Relaxed structures: Sc2InAlN4

In strained Sc2InAlN4, one Sc atom in 8 (site 1 of 2) was replaced by Ti, Mn or Sr. All runs used one cell of 32 atoms, in which the atoms and the lattice normal to the strained plane relaxed.

Sc2InAlN4 (P2/m), under -0.5% of biaxial strain in the (001) plane (on the ordered crystal's own axes), relaxed in LDA (Quantum ESPRESSO):
{"group": "P2/m", "cell": {"a": 5.281, "b": 3.118, "c": 5.426, "beta": 109.58}, "sites": [["Al", "1e", 0.5, 0.5, 0], ["In", "1g", 0.5, 0, 0.5], ["N", "2m", 0.2559, 0, 0.7647], ["N", "2n", 0.251, 0.5, 0.2333], ["Sc", "1a", 0, 0, 0], ["Sc", "1f", 0, 0.5, 0.5]]}

Ti substituting for Sc (site 1 of 2) in Sc2InAlN4 (P2/m), under -0.5% of biaxial strain in the (001) plane (on the ordered crystal's own axes), 1 in 8, relaxed in LDA (Quantum ESPRESSO):
{"group": "C2/m", "cell": {"a": 12.336, "b": 6.236, "c": 8.706, "beta": 91.23}, "sites": [["Al", "8j", 0.1251, 0.2493, 0.2496], ["In", "2c", 0, 0, 0.5], ["In", "2d", 0, 0.5, 0.5], ["In", "4i", 0.2486, 0.5, 0.9995], ["N", "4i", 0.0059, 0.5, 0.2455], ["N", "4i", 0.006, 0, 0.2389], ["N", "4i", 0.2431, 0.5, 0.2514], ["N", "4i", 0.2441, 0, 0.2525], ["N", "8j", 0.118, 0.2421, 0.0094], ["N", "8j", 0.1284, 0.2486, 0.4901], ["Sc", "2b", 0, 0.5, 0], ["Sc", "4i", 0.2494, 0.5, 0.4996], ["Sc", "8j", 0.124, 0.2493, 0.7514], ["Ti", "2a", 0, 0, 0]]}

Mn substituting for Sc (site 1 of 2) in Sc2InAlN4 (P2/m), under -0.5% of biaxial strain in the (001) plane (on the ordered crystal's own axes), 1 in 8, spin-polarized, relaxed in LDA (Quantum ESPRESSO):
{"group": "C2/m", "cell": {"a": 12.306, "b": 6.236, "c": 8.676, "beta": 90.85}, "sites": [["Al", "8j", 0.1253, 0.2459, 0.2481], ["In", "2c", 0, 0, 0.5], ["In", "2d", 0, 0.5, 0.5], ["In", "4i", 0.2499, 0.5, 0.9989], ["Mn", "2a", 0, 0, 0], ["N", "4i", 0.0043, 0.5, 0.2446], ["N", "4i", 0.0093, 0, 0.236], ["N", "4i", 0.2438, 0.5, 0.2503], ["N", "4i", 0.2474, 0, 0.2526], ["N", "8j", 0.1168, 0.2383, 0.0118], ["N", "8j", 0.1282, 0.2475, 0.4897], ["Sc", "2b", 0, 0.5, 0], ["Sc", "4i", 0.2483, 0.5, 0.4996], ["Sc", "8j", 0.1215, 0.2467, 0.756]]}

Sr substituting for Sc (site 1 of 2) in Sc2InAlN4 (P2/m), under -0.5% of biaxial strain in the (001) plane (on the ordered crystal's own axes), 1 in 8, spin-polarized, relaxed in LDA (Quantum ESPRESSO):
{"group": "C2/m", "cell": {"a": 12.471, "b": 6.236, "c": 8.811, "beta": 92.59}, "sites": [["Al", "8j", 0.1265, 0.2558, 0.2546], ["In", "2c", 0, 0, 0.5], ["In", "2d", 0, 0.5, 0.5], ["In", "4i", 0.2445, 0, 0.0009], ["N", "4i", 0.0041, 0, 0.2616], ["N", "4i", 0.0065, 0.5, 0.247], ["N", "4i", 0.2436, 0, 0.2567], ["N", "4i", 0.2477, 0.5, 0.2584], ["N", "8j", 0.1287, 0.2675, 0.0109], ["N", "8j", 0.1305, 0.254, 0.4919], ["Sc", "2b", 0, 0.5, 0], ["Sc", "4i", 0.2481, 0, 0.4983], ["Sc", "8j", 0.1266, 0.2511, 0.7444], ["Sr", "2a", 0, 0, 0]]}
